Relaxed structures from a DFT study of interstitial Ar in AlAs (F-43m)

They can include metastable forms and reference structures, such as a clean host or a free molecule. Learned potentials proposed many of the starting structures, and made any amorphous part.

A periodic cell (Al27ArAs27), relaxed in r2SCAN:
55
Lattice="-8.5181 0 8.5181 0 8.5181 8.5181 -8.5181 8.5181 0" pbc="T T T"
Al -0.013 0.007 0.014
Al -2.847 2.843 0.037
Al -5.698 5.695 0.041
Al -2.844 0.038 2.848
Al -0.035 2.841 2.848
Al -8.507 5.696 2.848
Al -5.7 8.508 2.849
Al -5.694 2.857 2.86
Al -2.854 5.695 2.857
As -4.275 4.278 4.278
As -7.113 7.111 4.277
As -9.957 9.957 4.278
Al -5.698 0.034 5.702
Al -8.513 2.843 5.703
Al -2.857 2.856 5.698
Al -5.696 5.695 5.699
Al -0.036 5.695 5.701
Al -8.534 8.533 5.675
Al -2.847 8.509 5.703
Al -11.295 5.77 5.768
Al -5.769 11.296 5.769
As -7.11 4.268 7.114
As -4.273 7.11 7.116
As -12.792 9.952 7.113
As -9.951 12.788 7.114
As -9.903 7.154 7.162
As -7.155 9.904 7.159
Al -5.699 2.842 8.516
Al -8.532 5.664 8.536
Al -2.844 5.696 8.512
Al -11.391 8.529 8.533
Al -5.67 8.532 8.537
Al -8.532 11.385 8.534
As -7.157 7.154 9.907
As -9.903 9.899 9.909
As -12.787 12.786 9.863
As -9.957 4.27 9.959
As -12.791 7.111 9.955
As -15.63 9.947 9.953
As -4.274 9.958 9.96
As -7.112 12.787 9.954
As -9.952 15.627 9.956
Al -5.764 5.767 11.296
Al -11.292 11.291 11.294
Al -8.528 8.528 11.397
As -9.953 7.11 12.795
As -12.789 9.858 12.791
As -7.109 9.953 12.796
As -15.721 12.787 12.79
Ar -12.789 12.791 12.795
As -9.859 12.787 12.791
As -12.788 15.724 12.79
As -9.953 9.95 15.633
As -15.627 15.623 15.631
As -12.79 12.789 15.724

A periodic cell (Al64ArAs64), relaxed in r2SCAN:
129
Lattice="-11.3574 0 11.3574 0 11.3574 11.3574 -11.3574 11.3574 0" pbc="T T T"
Al -5.667 5.667 0.036
Al -8.528 8.528 0.037
Al -5.675 2.837 2.837
Al -8.518 5.677 2.84
Al -2.837 5.675 2.837
Al -11.358 8.52 2.837
Al -5.678 8.517 2.84
Al -8.52 11.358 2.838
Al -11.355 14.198 2.841
As -4.257 4.258 4.257
As -7.098 7.099 4.259
As -9.938 9.939 4.257
As -12.776 12.777 4.256
Al -5.666 0.037 5.667
Al -8.517 2.84 5.678
Al -2.837 2.837 5.675
Al -11.355 5.677 5.678
Al -5.677 5.677 5.677
Al -0.036 5.666 5.667
Al -14.158 8.528 5.667
Al -8.519 8.518 5.678
Al -2.84 8.517 5.678
Al -11.358 11.357 5.676
Al -5.678 11.355 5.678
Al -8.528 14.159 5.667
As -7.098 4.26 7.098
As -9.937 7.099 7.098
As -4.259 7.099 7.098
As -12.765 9.947 7.098
As -7.098 9.938 7.098
As -15.606 12.789 7.099
As -9.946 12.766 7.098
As -12.788 15.607 7.098
Al -8.528 0.037 8.529
Al -11.358 2.837 8.52
Al -5.678 2.84 8.518
Al -14.16 5.666 8.528
Al -8.519 5.677 8.519
Al -2.84 5.677 8.518
Al -11.355 8.517 8.518
Al -5.677 8.518 8.519
Al -0.037 8.528 8.528
Al -14.179 11.373 8.509
Al -8.518 11.355 8.518
Al -2.837 11.358 8.52
Al -11.373 14.179 8.509
Al -5.667 14.159 8.528
Al -16.954 8.6 8.599
Al -8.6 16.954 8.6
As -9.938 4.257 9.939
As -12.765 7.099 9.947
As -7.098 7.098 9.937
As -9.935 9.935 9.935
As -4.257 9.939 9.938
As -18.454 12.789 9.946
As -12.776 12.777 9.942
As -7.098 12.766 9.946
As -15.617 15.618 9.935
As -12.788 18.455 9.946
As -15.56 9.993 9.992
As -9.992 15.561 9.992
Al -11.358 5.675 11.358
Al -5.677 5.677 11.355
Al -14.179 8.508 11.374
Al -8.518 8.517 11.356
Al -2.837 8.519 11.358
Al -17.043 11.373 11.374
Al -11.353 11.353 11.354
Al -5.675 11.357 11.358
Al -19.877 14.194 11.358
Al -14.199 14.198 11.354
Al -8.508 14.179 11.374
Al -2.841 14.198 11.355
Al -11.373 17.043 11.374
As -12.777 4.257 12.776
As -15.606 7.099 12.788
As -9.946 7.098 12.765
As -18.454 9.947 12.788
As -12.776 9.943 12.777
As -7.098 9.947 12.765
As -21.297 12.777 12.776
As -15.61 12.777 12.776
As -9.942 12.777 12.777
As -4.256 12.777 12.776
As -18.454 15.607 12.765
As -12.776 15.611 12.777
As -7.098 15.607 12.788
As -15.606 18.455 12.764
As -9.946 18.455 12.788
As -12.776 21.298 12.776
Al -8.528 5.666 14.159
Al -11.373 8.508 14.179
Al -5.666 8.528 14.158
Al -14.199 11.353 14.2
Al -8.509 11.373 14.179
Al -17.044 14.178 14.179
Al -11.353 14.198 14.199
Al -14.179 17.043 14.179
Al -14.198 22.712 14.198
As -18.454 18.456 15.506
As -12.788 7.099 15.606
As -15.618 9.935 15.618
As -9.992 9.993 15.56
As -18.455 12.766 15.607
As -12.776 12.777 15.61
As -7.099 12.789 15.606
As -21.293 15.618 15.618
As -15.559 15.56 15.56
As -9.935 15.618 15.618
As -12.764 18.455 15.606
As -15.617 21.293 15.617
Al -8.598 8.6 16.953
Al -11.373 11.373 17.044
Al -14.179 14.178 17.045
Al -16.952 16.953 16.952
As -12.788 9.947 18.454
As -15.607 12.766 18.455
As -9.946 12.789 18.454
As -18.455 15.509 18.455
As -12.765 15.607 18.455
As -21.404 18.456 18.455
Ar -18.455 18.457 18.456
As -15.507 18.456 18.455
As -18.455 21.406 18.455
As -12.777 12.777 21.297
As -15.618 15.618 21.293
As -21.293 21.293 21.293
As -18.455 18.456 21.404
Al -22.712 22.712 22.712

A periodic cell (Al27ArAs27), relaxed in HSE06:
55
Lattice="-8.5181 0 8.5181 0 8.5181 8.5181 -8.5181 8.5181 0" pbc="T T T"
Al -0.013 0.007 0.014
Al -2.847 2.843 0.037
Al -5.698 5.695 0.041
Al -2.844 0.038 2.848
Al -0.035 2.841 2.848
Al -8.507 5.696 2.848
Al -5.7 8.508 2.849
Al -5.694 2.857 2.86
Al -2.854 5.695 2.857
As -4.275 4.278 4.278
As -7.113 7.111 4.277
As -9.957 9.957 4.278
Al -5.698 0.034 5.702
Al -8.513 2.843 5.703
Al -2.857 2.856 5.698
Al -5.696 5.695 5.699
Al -0.036 5.695 5.701
Al -8.534 8.533 5.675
Al -2.847 8.509 5.703
Al -11.295 5.77 5.768
Al -5.769 11.296 5.769
As -7.11 4.268 7.114
As -4.273 7.11 7.116
As -12.792 9.952 7.113
As -9.951 12.788 7.114
As -9.903 7.154 7.162
As -7.155 9.904 7.159
Al -5.699 2.842 8.516
Al -8.532 5.664 8.536
Al -2.844 5.696 8.512
Al -11.391 8.529 8.533
Al -5.67 8.532 8.537
Al -8.532 11.385 8.534
As -7.157 7.154 9.907
As -9.903 9.899 9.909
As -12.787 12.786 9.863
As -9.957 4.27 9.959
As -12.791 7.111 9.955
As -15.63 9.947 9.953
As -4.274 9.958 9.96
As -7.112 12.787 9.954
As -9.952 15.627 9.956
Al -5.764 5.767 11.296
Al -11.292 11.291 11.294
Al -8.528 8.528 11.397
As -9.953 7.11 12.795
As -12.789 9.858 12.791
As -7.109 9.953 12.796
As -15.721 12.787 12.79
Ar -12.789 12.791 12.795
As -9.859 12.787 12.791
As -12.788 15.724 12.79
As -9.953 9.95 15.633
As -15.627 15.623 15.631
As -12.79 12.789 15.724

A periodic cell (Al27ArAs27), relaxed in DD-RSH-CAM:
55
Lattice="-8.5181 0 8.5181 0 8.5181 8.5181 -8.5181 8.5181 0" pbc="T T T"
Al -0.013 0.01 0.016
Al -2.846 2.842 0.039
Al -5.7 5.695 0.04
Al -2.845 0.035 2.849
Al -8.508 5.696 2.848
Al -5.699 8.506 2.849
Al -0.036 2.843 2.85
Al -5.692 2.851 2.857
Al -2.852 5.69 2.856
As -4.275 4.277 4.277
As -7.113 7.113 4.277
As -9.953 9.954 4.277
Al -5.699 0.035 5.704
Al -8.51 2.841 5.703
Al -2.853 2.852 5.694
Al -5.695 5.693 5.699
Al -0.037 5.693 5.703
Al -8.533 8.528 5.679
Al -2.846 8.506 5.701
Al -11.301 5.763 5.764
Al -5.763 11.299 5.767
As -7.111 4.272 7.114
As -4.273 7.113 7.116
As -12.787 9.954 7.113
As -9.952 12.788 7.115
As -9.912 7.149 7.154
As -7.15 9.911 7.153
Al -5.7 2.839 8.512
Al -8.531 5.67 8.535
Al -2.844 5.695 8.511
Al -11.387 8.527 8.534
Al -5.676 8.529 8.537
Al -8.53 11.381 8.535
As -7.151 7.149 9.916
As -9.912 9.91 9.915
As -12.789 12.788 9.855
As -9.953 4.273 9.956
As -12.79 7.11 9.955
As -15.63 9.952 9.957
As -4.274 9.954 9.956
As -7.111 12.789 9.955
As -9.952 15.63 9.955
Al -5.759 5.761 11.302
Al -11.299 11.297 11.301
Al -8.53 8.528 11.392
As -9.951 7.111 12.793
As -12.791 9.857 12.793
As -7.109 9.953 12.793
As -15.724 12.79 12.793
Ar -12.79 12.791 12.794
As -9.855 12.789 12.793
As -12.791 15.73 12.794
As -9.954 9.952 15.632
As -15.629 15.628 15.631
As -12.79 12.79 15.729
